Relaxed structures: GaAlNAs

In GaAlNAs, every As atom was replaced by P or Sb. Each began in the structure of GaAlNAs, and the atoms and the lattice relaxed within its symmetry.

GaAlNP (R3m), relaxed in LDA (CP2K):
{"group": "R3m", "cell": {"a": 3.48, "c": 17.264}, "sites": [["Al", "3a", 0, 0, 0.5146], ["Ga", "3a", 0, 0, 0.9894], ["N", "3a", 0, 0, 0.6226], ["P", "3a", 0, 0, 0.1234]]}

GaAlNSb (R3m), unstable to distortion according to a learned potential, relaxed in PBE (VASP):
{"group": "R3m", "cell": {"a": 3.176, "c": 25.765}, "sites": [["Al", "3a", 0, 0, 0.4498], ["Ga", "3a", 0, 0, 0.0151], ["N", "3a", 0, 0, 0.376], ["Sb", "3a", 0, 0, 0.909]]}

GaAlNSb (R3m), unstable to distortion according to a learned potential, relaxed in LDA (CP2K):
{"group": "R3m", "cell": {"a": 3.126, "c": 25.137}, "sites": [["Al", "3a", 0, 0, 0.5493], ["Ga", "3a", 0, 0, 0.9852], ["N", "3a", 0, 0, 0.624], ["Sb", "3a", 0, 0, 0.0915]]}

GaAlNP (R3m), held on the lattice of GaAlNAs, relaxed in PBE (VASP):
{"group": "R3m", "cell": {"a": 3.624, "c": 18.084}, "sites": [["Al", "3a", 0, 0, 0.5145], ["Ga", "3a", 0, 0, 0.99], ["N", "3a", 0, 0, 0.6209], ["P", "3a", 0, 0, 0.1246]]}

GaAlNP (R3m), held on the lattice of GaAlNAs, relaxed in LDA (CP2K):
{"group": "R3m", "cell": {"a": 3.543, "c": 17.77}, "sites": [["Al", "3a", 0, 0, 0.4853], ["Ga", "3a", 0, 0, 0.0102], ["N", "3a", 0, 0, 0.3785], ["P", "3a", 0, 0, 0.876]]}
